Computed properties of GaB3N2As2 (R3m)

The starting structure is that of BN (F-43m), with 1/2 of the N replaced by As and 1/4 of the B replaced by Ga in one ordered arrangement.

PBEsol: plane-wave DFT (VASP), gave the structure
PET-OMat-S: machine-learned potential, relaxed for itself

Computing times, on virtual CPUs of a shared server
Method | k-points | One run
PBEsol (VASP) | 13×13×13 | 3 min on 4 CPUs
LAK (VASP) | 13×13×13 | 9.6 min on 4 CPUs
PET-OMat-S | n/a | under 1 s on 1 CPU
One run is the wall time to compute the 8-atom cell from scratch, at fixed geometry with those k-points, plus any analysis of its bands, orbitals and charges, which differs between methods.

A machine-learned potential finds that this structure, once disturbed, distorts and gains at least 181 meV per atom. The density of states is a broadened average over interpolated bands, and can be 20% or more from the value at the Fermi level itself.

The crystal is trigonal (R3m). Its primitive cell in POSCAR format:
GaB3N2As2
1.0
1.5842 2.7439 0
-1.5842 2.7439 0
0 -1.8293 10.3003
B N Ga As
3 2 1 2
Direct
0.0005 0.0005 0.0016
0.2432 0.2432 0.7295
0.7598 0.7598 0.2795
0.5616 0.5616 0.6849
0.8102 0.8102 0.4305
0.4984 0.4984 0.4953
0.3096 0.3096 0.9287
0.0667 0.0667 0.2

At 0 K, PET-OMat-S finds it unstable against strain.

Method | Formation energy (eV/atom) | Volume per atom (Å³) | Density of states at E_F (states/eV per atom)
PBEsol | −0.054 | 11.19 | 0.04
PET-OMat-S | 0.000 | 11.49 | n/a

It has no band gap in PBEsol.